Relaxed structures: Sr2Pt2GaAl

Films of Sr2Pt2GaAl were cut with (001) or (110) faces. Each has the bulk's composition, and bare surfaces. Indices refer to the conventional cell of the ordered crystal (C2/c). On the tetragonal axes of the simpler crystal in which Al and Ga aren't told apart, (001) is of the type {100} and (110) is of the type {111}. The in-plane lattice was held at the bulk's, and all atoms relaxed.

Sr2Pt2GaAl (Ibam), relaxed in PBEsol:
{"group": "Ibam", "cell": {"a": 6.226, "b": 14.064, "c": 6.236}, "sites": [["Al", "4a", 0, 0, 0.25], ["Ga", "4b", 0, 0.5, 0.25], ["Pt", "8j", 0.2443, 0.0915, 0.5], ["Sr", "8j", 0.2465, 0.327, 0.5]]}

The (110) surface of Sr2Pt2GaAl (Ibam), 11.4 Å film, relaxed in r2SCAN:
24
Lattice="8.3343 -0.0766 0 -2.3271 5.8541 0 0 0 23.35" pbc="T T F"
Sr 6.945 1.036 6.758
Pt 6.582 4.261 6.876
Ga 1.797 0.579 7.459
Al 0.511 3.757 7.563
Sr 3.783 3.162 7.765
Pt 1.741 5.734 8.331
Pt 0.657 1.982 9.294
Sr -1.615 4.491 9.864
Ga 2.885 1.123 10.279
Al 1.706 4.094 10.279
Sr 6.118 0.769 10.651
Pt 3.95 3.305 11.127
Pt 0.623 5.292 12.223
Sr 0.782 1.974 12.699
Ga 4.014 1.62 13.071
Al 2.866 4.503 13.071
Sr 6.188 4.105 13.486
Pt 6.242 0.76 14.056
Pt 2.831 2.863 15.019
Sr 0.79 5.435 15.585
Al 4.062 4.84 15.787
Ga 5.102 2.163 15.891
Pt 6.324 4.259 16.474
Sr -0.045 1.706 16.592

The (110) surface of Sr2Pt2GaAl (Ibam), 11.4 Å film, relaxed in PBEsol:
24
Lattice="8.2975 -0.0524 0 -2.3005 5.787 0 0 0 23.35" pbc="T T F"
Sr 6.898 1.044 6.832
Pt 6.559 4.245 6.927
Ga 1.781 0.617 7.478
Al 0.538 3.694 7.568
Sr 3.791 3.153 7.811
Pt 1.754 5.688 8.339
Pt 0.614 1.953 9.347
Sr -1.585 4.439 9.875
Ga 2.871 1.126 10.278
Al 1.713 4.054 10.281
Sr 6.09 0.776 10.666
Pt 3.959 3.285 11.127
Pt 0.618 5.235 12.223
Sr 0.787 1.958 12.684
Ga 4.006 1.608 13.072
Al 2.863 4.467 13.069
Sr 6.162 4.082 13.475
Pt 6.263 0.78 14.003
Pt 2.822 2.833 15.011
Sr 0.785 5.368 15.539
Al 4.039 4.827 15.782
Ga 5.096 2.116 15.872
Pt 6.315 4.223 16.423
Sr -0.022 1.69 16.518
